Relaxed structures from a DFT study of C on Si's site in HfSiO4 (I41/amd)

They can include metastable forms and reference structures, such as a clean host or a free molecule. Learned potentials proposed many of the starting structures, and made any amorphous part.

A periodic cell (CHf42O168Si41, charge -1, atomic moments summing to 0.7 μB), relaxed in r2SCAN:
252
Lattice="-13.1625 0 5.9708 -6.5812 -13.1625 0 3.2906 3.2906 14.927" pbc="T T T"
O -4.504 -8.223 0.359
Si -3.291 -4.931 0.751
O -6.576 -12.823 1.029
O -6.583 -10.339 1.374
O -9.851 -12.717 1.84
O -3.282 -6.143 1.836
O -3.296 -3.718 1.832
Si -6.581 -4.94 2.243
Hf -3.268 -1.638 2.232
C -6.584 -10.741 2.663
O -7.808 -8.185 2.675
O -5.355 -8.185 2.677
O -1.227 -1.656 2.661
O -5.354 -1.643 2.653
O -11.924 -11.508 3.317
O -7.69 -11.296 3.284
O -5.478 -11.296 3.283
O -7.798 -4.935 3.321
O -5.364 -4.935 3.324
Hf -9.832 -11.492 3.702
Si -6.582 -8.238 3.748
Hf -9.874 -4.93 3.731
Hf -3.29 -4.922 3.738
Si -6.571 -1.645 3.731
O -9.857 -2.863 4.137
O -3.269 -0.41 4.145
O -9.874 -9.427 4.151
O -9.881 -6.998 4.155
O -3.276 -6.993 4.161
O -3.294 -2.852 4.151
O -13.163 -9.439 4.816
O -13.165 -7.006 4.822
O -6.581 -6.997 4.819
O -6.574 -2.86 4.815
O -6.569 -0.428 4.812
O 0 -0.399 4.797
O -6.582 -9.391 4.903
Hf -13.156 -11.515 5.221
Hf -6.588 -11.495 5.224
Si -9.877 -8.214 5.234
Hf -13.162 -4.922 5.246
Hf -6.58 -4.936 5.229
Si -9.86 -1.647 5.219
Si -3.288 -1.628 5.221
O -17.645 -11.49 5.634
O -11.085 -11.508 5.633
O -8.655 -11.521 5.614
O -11.08 -4.938 5.638
O -8.649 -4.932 5.646
O -4.504 -4.933 5.648
O -15.223 -11.523 5.655
O -2.072 -4.927 5.65
O -15.237 -8.217 6.314
O -11.092 -8.224 6.313
O -8.665 -8.208 6.318
O -4.498 -8.207 6.321
O -11.067 -1.663 6.298
O -8.643 -1.636 6.299
O -4.503 -1.635 6.306
O -2.075 -1.639 6.307
Si -16.451 -11.506 6.723
Si -9.871 -11.518 6.707
Hf -13.166 -8.223 6.722
Hf -6.581 -8.215 6.733
Si -9.869 -4.933 6.722
Si -3.289 -4.934 6.73
Hf -13.161 -1.561 6.688
Hf -6.582 -1.641 6.718
O -13.164 -10.296 7.135
O -6.591 -10.301 7.148
O -6.571 -6.141 7.142
O -13.163 -3.741 7.123
O -6.569 -3.712 7.143
O -6.579 0.431 7.135
O -0.008 0.425 7.131
O -13.162 -6.168 7.153
O -16.441 -10.286 7.803
O -9.861 -10.303 7.792
O -3.286 -6.15 7.813
O -9.874 -6.148 7.805
O -9.862 -3.72 7.805
O -3.292 -3.717 7.807
O -9.888 0.446 7.81
O -3.288 0.43 7.793
Si -13.18 -11.513 8.213
Hf -16.451 -8.21 8.222
Hf -9.871 -8.223 8.214
Hf -3.289 -8.228 8.228
Si -13.162 -4.931 8.213
Si -6.574 -4.927 8.223
Hf -3.294 -1.651 8.213
Hf -9.893 -1.638 8.202
Si -0.011 1.638 8.212
O -14.377 -8.222 8.633
O -11.942 -8.228 8.633
O -7.8 -8.22 8.631
O -5.365 -8.224 8.634
O -11.932 -1.658 8.632
O -1.223 -1.653 8.626
O -7.803 -1.642 8.626
O -5.366 -1.648 8.628
O -14.401 -11.508 9.29
O -11.96 -11.515 9.292
O -14.375 -4.93 9.306
O -11.947 -4.932 9.302
O -7.793 -4.932 9.298
O -5.36 -4.935 9.31
O -1.226 1.631 9.293
O 1.208 1.634 9.282
Hf -16.503 -11.491 9.667
Si -13.16 -8.219 9.71
Si -6.583 -8.228 9.711
Hf -3.291 -4.958 9.735
Hf -9.869 -4.929 9.706
Si -0.005 -1.655 9.704
Si -13.162 -1.618 9.687
Si -6.587 -1.648 9.703
Hf -3.298 1.642 9.705
O -16.451 -9.425 10.125
O -9.872 -9.445 10.117
O -9.869 -7.009 10.122
O -3.287 -7.031 10.124
O -9.868 -2.855 10.119
O -3.291 -2.88 10.133
O -9.895 -0.411 10.113
O -3.296 -0.441 10.116
O -6.59 -9.453 10.776
O -13.162 -9.437 10.787
O -13.158 -7.003 10.791
O -6.588 -7.011 10.789
O -6.58 -2.864 10.787
O -13.162 -2.834 10.789
O -6.586 -0.43 10.781
O -0.01 -0.438 10.78
Hf -13.177 -11.515 11.19
Si -16.447 -8.212 11.208
Si -9.864 -8.229 11.2
Si -3.285 -8.249 11.224
Hf -13.163 -4.919 11.197
Hf -6.579 -4.944 11.211
Si -3.292 -1.656 11.201
Si -9.877 -1.631 11.189
Hf -0.006 1.64 11.192
O -17.679 -11.519 11.579
O -15.247 -11.506 11.598
O -4.503 -4.991 11.649
O -2.08 -4.992 11.647
O -11.089 -4.931 11.614
O -8.657 -4.934 11.614
O -4.515 1.639 11.606
O -2.086 1.637 11.606
O 2.071 1.594 11.567
O -15.229 -8.222 12.285
O -11.085 -8.226 12.275
O -8.651 -8.231 12.282
O -4.527 -8.241 12.259
O -4.511 -1.652 12.278
O -2.078 -1.654 12.282
O -11.091 -1.639 12.274
O -8.66 -1.637 12.27
Si -16.464 -11.516 12.669
Hf -13.156 -8.22 12.693
Hf -6.554 -8.228 12.699
Si -3.291 -5.008 12.748
Si -9.873 -4.936 12.693
Hf -13.165 -1.639 12.682
Hf -6.583 -1.646 12.687
Hf 0.001 -1.649 12.691
Si -3.299 1.636 12.689
O -13.16 -10.299 13.095
O -6.582 -10.31 13.092
O -13.168 -6.147 13.11
O -6.596 -6.147 13.111
O -13.17 -3.714 13.109
O -6.579 -3.72 13.108
O -6.585 0.43 13.093
O -0.015 0.423 13.094
O -9.885 0.428 13.749
O -16.473 -10.3 13.752
O -9.882 -10.308 13.767
O -9.876 -6.152 13.773
O -9.876 -3.718 13.769
O -3.292 -3.744 13.779
O -3.297 0.419 13.767
O -3.29 -6.186 13.885
Hf -9.861 -8.232 14.183
Si -13.169 -4.931 14.191
Si -6.582 -4.934 14.193
Hf -3.291 -1.665 14.184
Hf -9.876 -1.647 14.181
Si -6.579 1.646 14.174
Si -0.009 1.64 14.176
Hf -3.287 -8.365 14.362
O -14.371 -8.227 14.599
O -11.941 -8.223 14.592
O -7.803 -8.234 14.611
O -5.382 -8.202 14.592
O -11.951 -1.652 14.595
O -7.799 -1.645 14.588
O -5.368 -1.647 14.591
O -1.219 -1.648 14.6
O -7.801 1.647 15.24
O -14.384 -4.935 15.278
O -11.949 -4.932 15.265
O -7.804 -4.926 15.266
O -5.373 -4.931 15.283
O -5.364 1.642 15.255
O 1.199 1.627 15.254
O -1.226 1.652 15.255
Si -13.153 -8.227 15.679
Si -6.576 -8.217 15.681
Hf -9.875 -4.939 15.682
Hf -3.292 -4.949 15.711
Si -6.583 -1.643 15.671
Hf -9.875 1.636 15.654
Hf -3.287 1.641 15.678
O -16.45 -9.458 16.086
O -9.869 -9.443 16.09
O -9.871 -7.01 16.091
O -9.874 -2.868 16.085
O -3.292 -2.865 16.087
O -9.874 -0.445 16.07
O -3.29 -0.435 16.087
O -13.148 -9.45 16.746
O -6.579 -0.426 16.745
O -13.148 -7.008 16.755
O -6.593 -6.995 16.758
O -13.173 -2.872 16.756
O -6.588 -2.856 16.753
Si -9.86 -8.227 17.172
Hf -13.165 -4.945 17.184
Hf -6.586 -4.922 17.176
Si -9.873 -1.653 17.167
Hf -6.576 1.646 17.157
O -8.651 1.596 17.536
O -11.091 -4.931 17.586
O -8.661 -4.929 17.586
O -4.497 1.64 17.578
O -15.206 -8.241 18.229
O -11.095 -1.657 18.238
O -8.652 -1.651 18.239
O -11.075 -8.228 18.254
Si -9.87 1.593 18.612
Hf -13.177 -8.227 18.668
Si -9.875 -4.929 18.668
O -13.148 -6.148 19.083
O -13.174 -3.722 19.081
O -6.577 2.856 19.062
O -9.869 2.832 19.63
O -9.871 0.393 19.698
Si -13.166 -4.935 20.166
O -11.953 -1.651 20.562

A periodic cell (CHf42O168Si41, charge +1, atomic moments summing to 0.8 μB), relaxed in r2SCAN:
252
Lattice="-13.1625 0 5.9708 -6.5812 -13.1625 0 3.2906 3.2906 14.927" pbc="T T T"
O -4.527 -8.249 0.347
Si -3.295 -4.942 0.745
O -6.751 -12.595 1.262
O -6.75 -10.439 1.263
O -9.886 -12.728 1.814
O -3.301 -6.159 1.825
O -3.294 -3.724 1.823
C -7.059 -11.517 1.918
Si -6.585 -4.927 2.243
Hf -3.305 -1.657 2.235
O -5.384 -8.27 2.647
O -7.807 -8.213 2.646
O -1.223 -1.658 2.648
O -5.372 -1.644 2.652
O -7.673 -11.517 3.051
O -11.958 -11.517 3.313
O -7.802 -4.935 3.319
O -5.368 -4.935 3.318
Hf -9.927 -11.516 3.686
Si -6.596 -8.246 3.736
Hf -9.875 -4.931 3.736
Hf -3.295 -4.936 3.733
Si -6.588 -1.646 3.733
O -9.867 -9.446 4.125
O -9.882 -7.011 4.136
O -3.303 -7.013 4.141
O -3.296 -2.857 4.136
O -3.284 -0.424 4.125
O -9.883 -2.856 4.157
O -6.633 -9.454 4.817
O -13.175 -9.449 4.807
O -13.172 -7.017 4.811
O -6.575 -7.019 4.805
O -6.588 -2.862 4.813
O -6.59 -0.427 4.808
O -0.045 -0.416 4.817
Hf -13.177 -11.519 5.23
Hf -6.56 -11.517 5.249
Si -9.876 -8.229 5.213
Hf -13.166 -4.948 5.217
Hf -6.583 -4.939 5.225
Si -9.885 -1.638 5.236
Si -3.291 -1.64 5.215
O -8.651 -11.517 5.524
O -15.266 -11.518 5.642
O -11.078 -11.517 5.608
O -11.094 -4.935 5.638
O -8.659 -4.936 5.636
O -4.509 -4.933 5.634
O -2.078 -4.933 5.633
O -17.721 -11.517 5.673
O -15.251 -8.234 6.311
O -11.094 -8.234 6.292
O -8.66 -8.217 6.294
O -4.51 -8.242 6.297
O -2.075 -1.651 6.295
O -11.105 -1.623 6.318
O -8.667 -1.638 6.314
O -4.508 -1.636 6.293
Si -16.482 -11.518 6.725
Si -9.839 -11.517 6.667
Hf -13.167 -8.227 6.712
Hf -6.587 -8.224 6.713
Si -9.876 -4.934 6.716
Si -3.293 -4.932 6.716
Hf -6.582 -1.65 6.713
Hf -13.177 -1.693 6.753
O -13.141 -10.302 7.117
O -6.582 -10.304 7.133
O -13.165 -6.151 7.125
O -6.579 -6.152 7.128
O -13.166 -3.72 7.135
O -6.579 -3.721 7.13
O -6.559 0.429 7.117
O -0.001 0.432 7.134
O -16.454 -10.307 7.811
O -9.823 -10.302 7.752
O -9.875 -6.152 7.794
O -3.296 -6.148 7.796
O -9.881 -3.716 7.795
O -3.292 -3.716 7.797
O -9.873 0.434 7.812
O -3.241 0.432 7.754
Si -13.102 -11.518 8.193
Hf -16.45 -8.229 8.219
Hf -9.871 -8.227 8.194
Hf -3.29 -8.221 8.204
Si -13.167 -4.945 8.214
Si -6.581 -4.936 8.211
Hf -9.866 -1.646 8.22
Hf -3.286 -1.643 8.197
Si 0.019 1.645 8.217
O -14.374 -8.229 8.617
O -11.945 -8.231 8.614
O -7.796 -8.225 8.615
O -5.363 -8.229 8.618
O -11.963 -1.604 8.617
O -7.79 -1.643 8.62
O -5.358 -1.64 8.616
O -1.212 -1.648 8.619
O -14.305 -11.518 9.281
O -11.891 -11.517 9.269
O -14.384 -4.937 9.288
O -11.949 -4.936 9.288
O -7.8 -4.935 9.288
O -5.367 -4.936 9.295
O -1.194 1.645 9.295
O 1.238 1.645 9.293
O -18.379 -11.509 9.6
Hf -16.329 -11.518 9.691
Si -13.158 -8.228 9.699
Si -6.581 -8.226 9.697
Hf -9.874 -4.939 9.7
Hf -3.295 -4.931 9.709
Si -13.174 -1.626 9.708
Si -6.572 -1.643 9.701
Si 0.003 -1.646 9.703
Hf -3.257 1.646 9.683
O -16.41 -9.443 10.119
O -9.869 -9.446 10.097
O -9.877 -7.012 10.107
O -3.292 -7.006 10.112
O -9.883 -2.86 10.112
O -3.291 -2.862 10.117
O -9.83 -0.43 10.12
O -3.281 -0.426 10.101
O -13.154 -9.445 10.779
O -6.577 -9.442 10.779
O -13.164 -7.01 10.778
O -6.582 -7.011 10.78
O -13.154 -2.853 10.778
O -6.576 -2.859 10.782
O -6.567 -0.425 10.78
O 0.006 -0.429 10.784
Si -16.449 -8.227 11.195
Si -9.879 -8.231 11.182
Si -3.293 -8.224 11.182
Hf -13.165 -4.933 11.194
Hf -6.585 -4.933 11.196
Si -9.865 -1.646 11.198
Si -3.288 -1.639 11.189
Hf -6.537 1.647 11.199
Hf 0.011 1.644 11.201
O -15.214 -11.517 11.602
O -4.51 -4.952 11.628
O -2.082 -4.951 11.63
O -11.091 -4.935 11.604
O -8.658 -4.934 11.606
O -4.487 1.647 11.603
O -2.06 1.649 11.606
O 2.08 1.664 11.632
O -17.676 -11.521 11.665
O -15.237 -8.215 12.279
O -11.092 -8.232 12.267
O -8.663 -8.231 12.262
O -4.505 -8.225 12.271
O -8.651 -1.655 12.279
O -11.088 -1.631 12.271
O -4.503 -1.638 12.273
O -2.075 -1.64 12.273
Hf -13.165 -8.223 12.687
Hf -6.6 -8.226 12.672
Si -9.876 -4.935 12.685
Si -3.297 -4.943 12.712
Hf -13.164 -1.648 12.688
Hf -6.578 -1.644 12.689
Hf -0.001 -1.649 12.691
Si -9.832 1.645 12.699
Si -3.275 1.65 12.685
O -13.157 -10.3 13.102
O -6.58 -10.298 13.103
O -13.169 -6.151 13.1
O -6.588 -6.154 13.101
O -13.167 -3.72 13.099
O -6.578 -3.718 13.102
O -6.574 0.432 13.102
O 0.007 0.428 13.105
O -16.426 -10.299 13.771
O -9.866 -10.298 13.766
O -9.878 -6.152 13.764
O -3.298 -6.149 13.825
O -9.877 -3.719 13.767
O -3.298 -3.721 13.786
O -9.841 0.428 13.773
O -3.282 0.433 13.766
Hf -3.306 -8.225 14.128
Hf -9.888 -8.225 14.17
Si -13.17 -4.935 14.182
Si -6.586 -4.936 14.179
Hf -9.869 -1.648 14.182
Hf -3.29 -1.633 14.17
Si -6.576 1.647 14.185
Si 0.001 1.646 14.181
O -14.383 -8.226 14.596
O -11.952 -8.225 14.594
O -7.817 -8.226 14.576
O -5.382 -8.225 14.579
O -11.943 -1.643 14.594
O -7.795 -1.64 14.595
O -5.361 -1.641 14.596
O -1.221 -1.65 14.593
O -14.385 -4.934 15.267
O -11.954 -4.936 15.261
O -7.802 -4.934 15.26
O -5.369 -4.942 15.264
O -7.791 1.647 15.271
O -5.361 1.647 15.264
O -1.215 1.646 15.262
O 1.216 1.652 15.267
Si -13.168 -8.225 15.676
Si -6.608 -8.225 15.65
Hf -9.883 -4.934 15.67
Hf -3.309 -4.887 15.707
Si -6.58 -1.638 15.674
Hf -9.859 1.645 15.688
Hf -3.293 1.647 15.672
O -16.451 -9.443 16.084
O -9.88 -9.443 16.085
O -9.881 -7.008 16.084
O -9.873 -2.86 16.086
O -3.292 -2.862 16.092
O -9.871 -0.424 16.095
O -3.292 -0.43 16.083
O -6.597 -7.014 16.741
O -13.167 -9.44 16.76
O -13.17 -7.011 16.76
O -13.165 -2.862 16.757
O -6.582 -2.857 16.751
O -6.583 -0.425 16.76
Si -9.89 -8.225 17.158
Hf -13.171 -4.936 17.173
Hf -6.6 -4.922 17.161
Si -9.873 -1.646 17.168
Hf -6.581 1.647 17.176
O -11.1 -4.938 17.579
O -8.666 -4.94 17.578
O -4.513 1.645 17.581
O -8.655 1.664 17.604
O -11.089 -1.648 18.25
O -8.659 -1.646 18.25
O -15.25 -8.225 18.251
O -11.095 -8.227 18.251
Hf -13.163 -8.226 18.66
Si -9.884 -4.941 18.656
Si -9.87 1.655 18.687
O -13.18 -6.161 19.083
O -13.177 -3.725 19.081
O -6.595 2.871 19.084
O -9.875 0.431 19.76
O -9.875 2.861 19.798
Si -13.18 -4.942 20.161
O -11.947 -1.649 20.567

A periodic cell (CHf16O64Si15, charge -2), relaxed in r2SCAN:
96
Lattice="6.5812 -6.5812 5.9708 6.5812 6.5812 5.9708 -6.5812 -6.5812 5.9708" pbc="T T T"
O -1.214 -1.686 2.656
O 1.239 -1.696 2.66
Si 0.011 -1.69 3.721
Hf 3.184 1.655 3.722
O 3.287 -2.88 4.147
O 3.272 -0.44 4.138
O 0.009 -2.919 4.795
O 0.001 -0.468 4.795
Hf 0.011 -5.097 5.187
Si 3.29 -1.654 5.213
O -2.064 -4.992 5.65
O 4.493 -4.927 5.635
O 4.525 1.631 5.646
O 2.075 -4.986 5.651
O -4.489 -4.892 5.659
O 2.099 1.594 5.688
O 2.079 -1.66 6.291
O 4.506 -1.64 6.287
Si -3.284 -4.948 6.733
Si 3.299 -4.947 6.723
Hf 0.005 -1.708 6.693
Hf 6.587 -1.628 6.728
Si 3.329 1.629 6.735
Hf 6.595 4.999 6.701
O 6.61 -6.26 6.994
O 0.015 -6.204 7.133
O 0.008 -3.775 7.112
O 6.604 0.418 7.102
O 6.597 2.828 7.132
O 6.462 -3.694 7.369
O -3.311 -6.163 7.807
O 3.335 -6.152 7.815
O -3.261 -3.722 7.796
O 3.296 -3.721 7.79
O 3.304 0.418 7.812
O 3.315 2.847 7.808
Hf -3.292 -8.242 8.21
Hf 3.317 -8.243 8.213
Si 0.01 -4.973 8.209
Hf 3.308 -1.637 8.201
Si 6.597 1.618 8.204
O -1.215 -1.726 8.595
O 1.23 -1.731 8.598
O 7.829 -1.607 8.602
O 5.325 -1.505 8.611
O -1.211 -8.295 8.671
O 1.239 -8.291 8.674
C 6.399 -3.797 8.708
O -1.205 -4.969 9.286
O 1.252 -4.961 9.27
O 5.474 -4.656 9.253
O 5.375 1.595 9.284
O 7.817 1.592 9.281
O 7.779 -4.705 9.394
Si 6.567 -1.985 9.625
Si 0.012 -8.315 9.749
Hf 3.349 -4.925 9.682
Si 0.006 -1.721 9.663
Hf 3.28 1.633 9.722
Hf 9.907 1.629 9.698
O 3.318 -9.454 10.12
O 3.329 -7.012 10.108
O 3.343 -2.862 10.117
O 9.872 -2.859 10.13
O 3.256 -0.432 10.136
O 9.895 -0.435 10.118
O 6.591 -0.579 10.739
O 0.004 -0.478 10.682
O 0.017 -7.05 10.779
O 0.013 -2.914 10.755
O 0.008 -9.495 10.885
O 6.584 -2.892 11.015
Si 3.308 -8.23 11.187
Hf 0.007 -4.952 11.19
Hf 6.643 -4.968 11.19
Si 3.308 -1.651 11.204
Si 9.875 -1.645 11.203
Hf 0.005 -11.67 11.395
O 4.532 -4.981 11.58
O 2.105 -4.946 11.586
O 2.088 -8.229 12.257
O 4.518 -8.239 12.262
O 2.092 -1.692 12.27
O 11.093 -1.665 12.271
O 4.504 -1.633 12.306
O 8.683 -1.635 12.312
Si 3.319 -4.956 12.669
Hf 6.592 -1.7 12.705
O 6.602 -6.225 13.133
O 6.604 -3.783 13.181
O 3.313 -6.172 13.748
O 3.322 -3.743 13.753
Hf 3.281 -8.238 14.176
Si 6.599 -5.014 14.231
O 5.359 -5.004 15.273
O 7.829 -4.998 15.287

A periodic cell (CHf16O64Si15, charge -2), relaxed in r2SCAN:
96
Lattice="6.5812 -6.5812 5.9708 6.5812 6.5812 5.9708 -6.5812 -6.5812 5.9708" pbc="T T T"
O 1.24 -1.698 2.688
O -1.2 -1.633 2.657
Si 0.009 -1.669 3.747
Hf 3.352 1.628 3.751
O 3.304 -2.882 4.18
O 3.304 -0.454 4.177
O -0.041 -2.883 4.831
O 0.037 -0.467 4.827
Hf -0.14 -4.946 5.279
Si 3.292 -1.669 5.255
O -4.526 -4.96 5.444
O 2.045 1.636 5.556
O 4.482 -4.977 5.668
O -2.202 -4.945 5.697
O 2.036 -4.947 5.674
O 4.49 1.638 5.661
O 2.067 -1.674 6.323
O 4.508 -1.67 6.324
Si 3.266 -4.948 6.747
Hf 6.597 -1.777 6.724
Hf -0.001 -1.633 6.742
Si 3.223 1.636 6.692
Si -3.601 -4.981 6.815
Hf 6.609 4.956 6.763
O 6.732 -3.727 6.987
O -0.028 -6.157 7.148
O -0.034 -3.718 7.163
O 6.565 0.425 7.151
O 6.571 2.873 7.165
O 6.898 -6.115 7.251
O -3.113 -6.223 7.824
O 3.273 -6.172 7.814
C 7.786 -5.25 7.78
O -3.242 -3.721 7.844
O 3.265 -3.719 7.806
O 3.24 0.414 7.77
O 3.25 2.863 7.766
Hf -3.257 -8.241 8.237
Hf 3.298 -8.223 8.228
Si 0.001 -4.941 8.235
Hf 3.295 -1.668 8.225
Si 6.562 1.633 8.231
O -1.207 -8.217 8.612
O 1.225 -8.201 8.615
O 5.364 -1.679 8.632
O 7.811 -1.652 8.636
O -1.22 -1.636 8.667
O 1.208 -1.628 8.659
O 7.859 -5.114 9.087
O -1.197 -4.935 9.34
O 1.209 -4.941 9.306
O 5.332 1.64 9.306
O 7.761 1.638 9.325
O 5.287 -4.93 9.456
Si 0.006 -8.19 9.684
Hf 3.382 -4.946 9.737
Si 6.586 -1.664 9.698
Si -0.003 -1.624 9.748
Hf 3.253 1.635 9.712
Hf 9.828 1.626 9.747
O 3.31 -9.439 10.098
O 3.29 -7.028 10.141
O 3.26 -2.868 10.136
O 3.315 -0.454 10.104
O 9.87 -0.445 10.142
O 9.896 -2.874 10.151
O -0.029 -9.432 10.705
O 0.004 -7.005 10.784
O 6.645 -2.87 10.775
O 0.009 -2.846 10.823
O -0.023 -0.417 10.844
O 6.549 -0.444 10.784
Hf 6.444 -4.959 11.036
Hf -0.023 -11.444 11.229
Si 3.307 -8.247 11.207
Hf 0.013 -4.95 11.226
Si 3.302 -1.653 11.204
Si 9.888 -1.652 11.221
O 4.478 -4.961 11.732
O 2.044 -4.942 11.656
O 2.092 -8.259 12.277
O 4.517 -8.227 12.293
O 4.524 -1.707 12.267
O 2.097 -1.621 12.298
O 8.667 -1.645 12.285
O 11.106 -1.629 12.301
Si 3.234 -4.957 12.75
Hf 6.589 -1.672 12.68
O 6.536 -6.176 13.108
O 6.54 -3.705 13.097
O 3.225 -6.178 13.816
O 3.233 -3.733 13.813
Hf 3.292 -8.26 14.199
Si 6.525 -4.936 14.153
O 5.312 -4.938 15.248
O 7.757 -4.93 15.203

A periodic cell (CHf16O64Si15, charge -2), relaxed in r2SCAN:
96
Lattice="6.5812 -6.5812 5.9708 6.5812 6.5812 5.9708 -6.5812 -6.5812 5.9708" pbc="T T T"
O -1.212 -1.61 2.648
O 1.226 -1.657 2.685
Si -0.009 -1.636 3.743
Hf 3.355 1.656 3.751
O 3.287 -2.851 4.173
O 3.296 -0.423 4.168
O -0.056 -2.856 4.817
O -0.001 -0.442 4.834
Si 3.271 -1.635 5.246
Hf -0.154 -4.919 5.27
O -4.547 -4.909 5.455
O 2.033 1.664 5.553
O 4.46 -4.957 5.652
O -2.218 -4.916 5.689
O 2.018 -4.917 5.667
O 4.478 1.676 5.655
O 2.043 -1.64 6.312
O 4.481 -1.626 6.317
Si 3.251 -4.915 6.739
Hf 6.568 -1.734 6.703
Hf -0.023 -1.602 6.741
Si 3.21 1.668 6.688
Hf 6.593 4.974 6.749
Si -3.603 -4.967 6.811
O 6.629 -3.655 6.942
O -0.041 -6.125 7.139
O 6.546 0.469 7.137
O -0.048 -3.685 7.153
O 6.561 2.909 7.162
O 6.882 -6.103 7.269
O -3.09 -6.202 7.815
O 3.267 -6.137 7.808
C 7.812 -5.33 7.8
O -3.277 -3.702 7.842
O 3.253 -3.685 7.794
O 3.224 0.448 7.767
O 3.236 2.895 7.76
Hf -3.273 -8.214 8.228
Hf 3.282 -8.191 8.219
Si -0.007 -4.907 8.224
Hf 3.274 -1.633 8.218
Si 6.542 1.666 8.225
O -1.22 -8.184 8.59
O 1.215 -8.155 8.599
O 5.337 -1.637 8.629
O 7.79 -1.619 8.622
O -1.241 -1.604 8.665
O 1.187 -1.59 8.652
O 7.866 -5.168 9.09
O -1.203 -4.893 9.332
O 1.202 -4.908 9.294
O 5.311 1.671 9.298
O 7.741 1.664 9.322
O 5.284 -4.896 9.46
Si -0.008 -8.144 9.661
Hf 3.374 -4.915 9.73
Si -0.022 -1.582 9.745
Si 6.567 -1.637 9.684
Hf 3.231 1.668 9.712
Hf 9.811 1.653 9.739
O 3.296 -9.407 10.088
O 3.283 -6.995 10.136
O 3.238 -2.837 10.126
O 9.874 -2.846 10.143
O 3.289 -0.42 10.103
O 9.851 -0.418 10.132
O -0.042 -9.39 10.669
O -0.018 -6.962 10.763
O -0.003 -2.812 10.816
O 6.637 -2.845 10.761
O -0.041 -0.379 10.846
O 6.533 -0.418 10.776
Hf 6.43 -4.932 11.051
Hf -0.046 -11.383 11.231
Si 3.289 -8.217 11.199
Hf 0.003 -4.916 11.216
Si 3.284 -1.624 11.195
Si 9.873 -1.623 11.211
O 2.029 -4.91 11.646
O 4.463 -4.927 11.731
O 2.07 -8.228 12.263
O 4.494 -8.205 12.292
O 4.51 -1.689 12.25
O 2.081 -1.589 12.294
O 8.653 -1.613 12.276
O 11.091 -1.602 12.291
Si 3.215 -4.927 12.743
Hf 6.575 -1.639 12.665
O 6.516 -6.14 13.103
O 6.529 -3.675 13.088
O 3.205 -6.15 13.806
O 3.209 -3.704 13.806
Hf 3.268 -8.234 14.191
Si 6.511 -4.901 14.152
O 5.292 -4.899 15.238
O 7.744 -4.895 15.197

A periodic cell (CHf16O64Si15, charge +1, atomic moments summing to 0.8 μB), relaxed in r2SCAN:
96
Lattice="6.5812 -6.5812 5.9708 6.5812 6.5812 5.9708 -6.5812 -6.5812 5.9708" pbc="T T T"
O 1.22 -1.657 2.649
O -1.204 -1.622 2.633
Si 0.002 -1.626 3.727
Hf 3.305 1.649 3.684
O 3.284 -0.422 4.136
O 3.299 -2.859 4.159
O 0 -2.836 4.814
O -0.016 -0.382 4.77
Hf 0.017 -4.933 5.221
Si 3.295 -1.636 5.228
O 2.036 1.648 5.542
O -4.479 -4.934 5.609
O -2.046 -4.932 5.616
O 4.475 1.649 5.619
O 2.105 -4.936 5.653
O 4.557 -4.928 5.685
O 2.071 -1.632 6.304
O 4.515 -1.648 6.309
Si -3.258 -4.933 6.69
Si 3.322 -4.932 6.745
Hf 0.001 -1.642 6.729
Hf 6.596 -1.607 6.747
Si 3.234 1.649 6.673
Hf 6.595 4.903 6.747
O -0.004 -6.152 7.132
O -0.001 -3.714 7.132
O 6.575 0.434 7.13
O 6.574 2.863 7.132
O 6.768 -6.009 7.228
O 6.78 -3.851 7.223
O -3.262 -6.148 7.776
O 3.288 -6.149 7.824
O -3.262 -3.717 7.776
O 3.278 -3.715 7.822
O 3.247 0.435 7.763
O 3.247 2.862 7.764
C 7.076 -4.932 7.891
Hf -3.281 -8.229 8.218
Hf 3.287 -8.224 8.209
Si -0.023 -4.932 8.203
Hf 3.287 -1.642 8.21
Si 6.58 1.648 8.216
O -1.211 -8.24 8.642
O 1.216 -8.233 8.643
O 5.378 -1.663 8.602
O -1.211 -1.627 8.643
O 1.216 -1.631 8.645
O 7.803 -1.624 8.621
O 7.741 -4.933 8.995
O -1.239 -4.931 9.287
O 1.169 -4.934 9.304
O 5.359 1.647 9.278
O 7.79 1.648 9.302
O 5.295 -4.924 9.362
Si 0.001 -8.233 9.727
Hf 3.201 -4.933 9.742
Si 6.584 -1.659 9.697
Si 0.001 -1.632 9.728
Hf 3.294 1.648 9.678
Hf 9.868 1.648 9.727
O 3.309 -9.437 10.105
O 3.295 -7.001 10.132
O 3.297 -2.865 10.132
O 9.863 -2.861 10.107
O 3.31 -0.428 10.106
O 9.886 -0.424 10.131
O 6.566 -2.904 10.739
O 0.004 -9.437 10.838
O -0.005 -7.009 10.799
O -0.004 -2.857 10.799
O 0.003 -0.428 10.84
O 6.58 -0.449 10.786
Hf 0.015 -11.513 11.156
Si 3.3 -8.229 11.2
Hf -0.038 -4.933 11.197
Hf 6.507 -4.933 11.204
Si 3.3 -1.637 11.2
Si 9.876 -1.647 11.199
O 2.036 -4.931 11.632
O 4.471 -4.934 11.665
O 2.077 -8.232 12.276
O 4.513 -8.215 12.283
O 4.513 -1.651 12.283
O 2.077 -1.634 12.276
O 8.653 -1.649 12.275
O 11.096 -1.638 12.281
Si 3.248 -4.933 12.722
Hf 6.581 -1.642 12.698
O 6.572 -6.147 13.096
O 6.572 -3.718 13.095
O 3.256 -6.151 13.794
O 3.258 -3.715 13.794
Hf 3.3 -8.218 14.189
Si 6.568 -4.933 14.174
O 5.362 -4.933 15.268
O 7.784 -4.932 15.257
